Relaxed structures: Cs2AgVS4

Films of Cs2AgVS4 with (010) faces were cut to different thicknesses. Each has the bulk's composition, and bare surfaces. The in-plane lattice was held at the bulk's, and all atoms relaxed.

Cs2AgVS4 (Fddd), relaxed in HSE06:
{"group": "Fddd", "origin": 2, "cell": {"a": 5.888, "b": 14.262, "c": 24.66}, "sites": [["Ag", "8b", 0.125, 0.125, 0.625], ["Cs", "16g", 0.125, 0.125, 0.3034], ["S", "32h", 0.0748, 0.2849, 0.4264], ["V", "8a", 0.125, 0.125, 0.125]]}

The (010) surface of Cs2AgVS4 (Fddd), 7.0 Å film, relaxed in HSE06:
16
Lattice="12.6658 -0.0029 0 -1.3663 5.7252 0 0 0 19.0732" pbc="T T F"
S 7.163 2.059 6.926
S 4.137 3.664 6.926
Cs 1.72 1.569 7.878
Cs 9.579 4.153 7.878
Ag 6.333 -0.001 8.054
V 5.65 2.861 8.186
S 4.726 1.406 9.512
S 6.574 4.317 9.512
S 11.059 1.404 9.561
S 0.241 4.318 9.561
V -0.683 2.863 10.887
Ag 0 0 11.019
Cs 8.053 1.568 11.195
Cs 3.246 4.154 11.195
S 0.83 2.06 12.147
S 10.469 3.662 12.147

The (010) surface of Cs2AgVS4 (Fddd), 7.0 Å film, relaxed in PBEsol:
16
Lattice="12.3202 -0.0002 0 -1.3279 5.5641 0 0 0 19.0732" pbc="T T F"
S 7.007 1.956 6.9
S 3.985 3.608 6.9
Cs 1.626 1.544 7.866
Cs 9.366 4.02 7.866
Ag 6.16 0 8.1
V 5.496 2.782 8.168
S 4.55 1.334 9.503
S 6.443 4.23 9.503
S 10.71 1.334 9.571
S 0.282 4.23 9.571
V -0.664 2.782 10.905
Ag 0 0 10.973
Cs 7.786 1.544 11.207
Cs 3.206 4.02 11.207
S 0.847 1.956 12.173
S 10.145 3.608 12.173

The (010) surface of Cs2AgVS4 (Fddd), 7.0 Å film, relaxed in r2SCAN:
16
Lattice="12.5834 -0.0031 0 -1.3576 5.6884 0 0 0 19.0732" pbc="T T F"
S 7.132 2.014 6.91
S 4.094 3.671 6.91
Cs 1.681 1.558 7.843
Cs 9.545 4.127 7.843
Ag 6.292 -0.002 8.084
V 5.613 2.843 8.175
S 4.671 1.386 9.512
S 6.555 4.299 9.512
S 10.963 1.384 9.561
S 0.263 4.301 9.561
V -0.679 2.844 10.898
Ag 0 0 10.989
Cs 7.972 1.556 11.23
Cs 3.253 4.129 11.23
S 0.84 2.015 12.164
S 10.385 3.67 12.164

The (010) surface of Cs2AgVS4 (Fddd), 10.5 Å film, relaxed in HSE06:
24
Lattice="12.6658 -0.0029 0 -1.3663 5.7252 0 0 0 22.5602" pbc="T T F"
S 7.208 2.107 6.597
S 4.092 3.616 6.597
Ag 6.333 -0.001 7.659
V 5.65 2.861 7.841
Cs 1.735 1.637 7.942
Cs 9.564 4.085 7.942
S 4.768 1.366 9.154
S 6.531 4.356 9.154
S 11.03 1.43 9.979
S 0.269 4.292 9.979
Ag 0 0 11.28
Cs 7.613 1.817 11.28
V -0.683 2.863 11.28
Cs 3.686 3.905 11.28
S 0.812 2.017 12.581
S 10.487 3.705 12.581
S 4.872 0.934 13.406
S 6.428 4.788 13.406
Cs 10.378 0.674 14.619
Cs 0.921 5.048 14.619
V 6.333 -0.001 14.719
Ag 5.65 2.861 14.901
S 7.382 1.375 15.963
S 3.917 4.347 15.963

The (010) surface of Cs2AgVS4 (Fddd), 10.5 Å film, relaxed in PBEsol:
24
Lattice="12.3202 -0.0002 0 -1.3279 5.5641 0 0 0 22.5602" pbc="T T F"
S 7.053 2.006 6.656
S 3.939 3.558 6.656
Ag 6.16 0 7.78
V 5.496 2.782 7.908
Cs 1.63 1.602 7.983
Cs 9.362 3.962 7.983
S 4.594 1.29 9.228
S 6.399 4.274 9.228
S 10.7 1.346 9.971
S 0.293 4.218 9.971
Ag 0 0 11.28
Cs 7.409 1.768 11.28
V -0.664 2.782 11.28
Cs 3.583 3.796 11.28
S 0.838 1.933 12.589
S 10.154 3.631 12.589
S 4.681 0.924 13.332
S 6.311 4.64 13.332
Cs 10.143 0.693 14.577
Cs 0.85 4.871 14.577
V 6.16 0 14.652
Ag 5.496 2.782 14.781
S 7.199 1.396 15.904
S 3.794 4.168 15.904

The (010) surface of Cs2AgVS4 (Fddd), 10.5 Å film, relaxed in r2SCAN:
24
Lattice="12.5834 -0.0031 0 -1.3576 5.6884 0 0 0 22.5602" pbc="T T F"
S 7.182 2.071 6.614
S 4.044 3.614 6.614
Ag 6.292 -0.002 7.698
Cs 1.685 1.612 7.943
V 5.613 2.843 7.863
Cs 9.541 4.073 7.943
S 4.722 1.336 9.183
S 6.504 4.35 9.183
S 10.947 1.399 9.971
S 0.279 4.286 9.971
Ag 0 0 11.28
Cs 7.575 1.808 11.28
V -0.679 2.844 11.28
Cs 3.651 3.877 11.28
S 0.827 1.99 12.589
S 10.399 3.696 12.589
S 4.816 0.941 13.377
S 6.409 4.744 13.377
Cs 10.352 0.674 14.617
Cs 0.874 5.011 14.617
V 6.292 -0.002 14.697
Ag 5.613 2.843 14.862
S 7.343 1.395 15.946
S 3.882 4.29 15.946

The (010) surface of Cs2AgVS4 (Fddd), 13.9 Å film, relaxed in HSE06:
32
Lattice="12.6658 -0.0029 0 -1.3663 5.7252 0 0 0 26.0472" pbc="T T F"
S 7.181 2.08 6.699
S 4.118 3.642 6.699
Ag 6.333 -0.001 7.809
Cs 1.741 1.592 7.841
Cs 9.558 4.131 7.841
V 5.65 2.861 7.954
S 4.742 1.384 9.272
S 6.557 4.338 9.272
S 11.033 1.422 9.689
S 0.267 4.3 9.689
Ag 0 0 11.041
V -0.683 2.863 10.988
Cs 7.727 1.677 11.257
Cs 3.572 4.045 11.257
S 0.824 2.025 12.268
S 10.475 3.697 12.268
S 4.825 0.836 13.779
S 6.474 4.886 13.779
Cs 10.588 1.181 14.79
Cs 0.711 4.541 14.79
Ag 5.65 2.861 15.006
V 6.333 -0.001 15.059
S 7.283 1.436 16.359
S 4.016 4.286 16.359
S 0.907 1.477 16.775
S 10.392 4.246 16.775
V 0 0 18.093
Cs 3.909 1.27 18.206
Ag -0.683 2.863 18.238
Cs 7.391 4.453 18.206
S 11.134 0.778 19.348
S 0.165 4.944 19.348

The (010) surface of Cs2AgVS4 (Fddd), 13.9 Å film, relaxed in PBEsol:
32
Lattice="12.3202 -0.0002 0 -1.3279 5.5641 0 0 0 26.0472" pbc="T T F"
S 7.027 1.978 6.781
S 3.966 3.586 6.781
Cs 1.642 1.562 7.912
Cs 9.35 4.002 7.912
Ag 6.16 0 7.956
V 5.496 2.782 8.045
S 4.568 1.309 9.37
S 6.425 4.255 9.37
S 10.686 1.347 9.756
S 0.306 4.217 9.756
Ag 0 0 11.075
V -0.664 2.782 11.062
Cs 7.488 1.658 11.328
Cs 3.504 3.906 11.328
S 0.842 1.924 12.352
S 10.15 3.64 12.352
S 4.654 0.858 13.695
S 6.338 4.706 13.695
Cs 10.328 1.123 14.719
Cs 0.664 4.44 14.719
V 6.16 0 14.985
Ag 5.496 2.782 14.972
S 7.13 1.434 16.291
S 3.862 4.129 16.291
S 0.929 1.473 16.678
S 10.064 4.09 16.678
V 0 0 18.003
Cs 3.854 1.22 18.135
Ag -0.664 2.782 18.092
Cs 7.138 4.344 18.135
S 10.79 0.803 19.267
S 0.203 4.76 19.267

The (010) surface of Cs2AgVS4 (Fddd), 13.9 Å film, relaxed in r2SCAN:
32
Lattice="12.5834 -0.0031 0 -1.3576 5.6884 0 0 0 26.0472" pbc="T T F"
S 7.153 2.04 6.727
S 4.072 3.645 6.727
Cs 1.698 1.571 7.843
Cs 9.528 4.114 7.843
Ag 6.292 -0.002 7.871
V 5.613 2.843 7.988
S 4.692 1.357 9.314
S 6.533 4.328 9.314
S 10.934 1.401 9.715
S 0.292 4.285 9.715
Ag 0 0 11.041
V -0.679 2.844 11.022
Cs 7.658 1.69 11.307
Cs 3.568 3.995 11.307
S 0.832 1.978 12.31
S 10.394 3.707 12.31
S 4.781 0.864 13.738
S 6.445 4.821 13.738
Cs 10.538 1.15 14.741
Cs 0.687 4.536 14.741
V 6.292 -0.002 15.025
Ag 5.613 2.843 15.007
S 7.262 1.439 16.333
S 3.963 4.246 16.333
S 0.921 1.486 16.733
S 10.305 4.199 16.733
V 0 0 18.059
Cs 3.915 1.271 18.204
Ag -0.679 2.844 18.176
Cs 7.311 4.414 18.204
S 11.043 0.799 19.32
S 0.183 4.886 19.32

The (010) surface of Cs2AgVS4 (Fddd), 17.4 Å film, relaxed in HSE06:
40
Lattice="12.6658 -0.0029 0 -1.3663 5.7252 0 0 0 29.5343" pbc="T T F"
S 7.198 2.097 6.577
S 4.102 3.625 6.577
Ag 6.333 -0.001 7.654
Cs 1.73 1.612 7.837
V 5.65 2.861 7.825
Cs 9.57 4.111 7.837
S 4.759 1.373 9.14
S 6.541 4.349 9.14
S 11.037 1.425 9.777
S 0.263 4.298 9.777
Ag 0 0 11.118
V -0.683 2.863 11.081
Cs 7.683 1.75 11.177
Cs 3.617 3.972 11.177
S 0.82 2.024 12.371
S 10.479 3.699 12.371
S 4.819 0.849 13.493
S 6.481 4.873 13.493
V 6.333 -0.001 14.767
Cs 10.581 1.012 14.767
Ag 5.65 2.861 14.767
Cs 0.719 4.71 14.767
S 7.3 1.441 16.042
S 4 4.281 16.042
S 0.962 1.427 17.163
S 10.337 4.295 17.163
Cs 4.337 0.952 18.357
Ag -0.683 2.863 18.416
Cs 6.962 4.771 18.357
V 0 0 18.454
S 11.174 0.85 19.757
S 0.126 4.872 19.757
S 7.117 1.936 20.394
S 4.183 3.787 20.394
Cs 1.588 2.206 21.697
V 5.65 2.861 21.71
Cs 9.712 3.517 21.697
Ag 6.333 -0.001 21.88
S 4.614 1.48 22.957
S 6.686 4.242 22.957

The (010) surface of Cs2AgVS4 (Fddd), 17.4 Å film, relaxed in PBEsol:
40
Lattice="12.3202 -0.0002 0 -1.3279 5.5641 0 0 0 29.5343" pbc="T T F"
S 7.042 1.995 6.712
S 3.95 3.569 6.712
Ag 6.16 0 7.854
Cs 1.63 1.579 7.955
V 5.496 2.782 7.969
Cs 9.363 3.984 7.955
S 4.584 1.297 9.291
S 6.409 4.267 9.291
S 10.698 1.346 9.866
S 0.294 4.218 9.866
Ag 0 0 11.192
V -0.664 2.782 11.178
Cs 7.462 1.717 11.277
Cs 3.531 3.847 11.277
S 0.842 1.93 12.476
S 10.151 3.634 12.476
S 4.638 0.856 13.485
S 6.354 4.708 13.485
V 6.16 0 14.767
Cs 10.328 0.995 14.767
Ag 5.496 2.782 14.767
Cs 0.664 4.569 14.767
S 7.132 1.451 16.049
S 3.861 4.113 16.049
S 0.959 1.441 17.058
S 10.034 4.123 17.058
Cs 4.223 0.944 18.258
Ag -0.664 2.782 18.342
Cs 6.769 4.619 18.258
V 0 0 18.356
S 10.817 0.848 19.668
S 0.176 4.715 19.668
S 6.981 1.869 20.244
S 4.011 3.695 20.244
Cs 1.503 2.109 21.579
V 5.496 2.782 21.566
Cs 9.489 3.455 21.579
Ag 6.16 0 21.68
S 4.472 1.381 22.822
S 6.52 4.182 22.822

The (010) surface of Cs2AgVS4 (Fddd), 17.4 Å film, relaxed in r2SCAN:
40
Lattice="12.5834 -0.0031 0 -1.3576 5.6884 0 0 0 29.5343" pbc="T T F"
S 7.171 2.06 6.625
S 4.055 3.626 6.625
Ag 6.292 -0.002 7.731
Cs 1.683 1.59 7.868
V 5.613 2.843 7.879
Cs 9.543 4.095 7.868
S 4.711 1.343 9.201
S 6.515 4.342 9.201
S 10.946 1.399 9.814
S 0.28 4.287 9.814
Ag 0 0 11.145
V -0.679 2.844 11.127
Cs 7.628 1.755 11.226
Cs 3.598 3.93 11.226
S 0.831 1.985 12.424
S 10.395 3.701 12.424
S 4.765 0.862 13.487
S 6.461 4.823 13.487
V 6.292 -0.002 14.767
Cs 10.54 1.012 14.767
Ag 5.613 2.843 14.767
Cs 0.686 4.673 14.767
S 7.264 1.459 16.048
S 3.962 4.227 16.048
S 0.959 1.449 17.11
S 10.267 4.236 17.11
Cs 4.306 0.963 18.308
Cs 6.92 4.723 18.308
V 0 0 18.408
Ag -0.679 2.844 18.389
S 11.076 0.851 19.72
S 0.149 4.834 19.72
S 7.095 1.912 20.333
S 4.131 3.773 20.333
Cs 1.541 2.186 21.666
V 5.613 2.843 21.656
Cs 9.685 3.5 21.666
Ag 6.292 -0.002 21.804
S 4.576 1.44 22.909
S 6.649 4.245 22.909
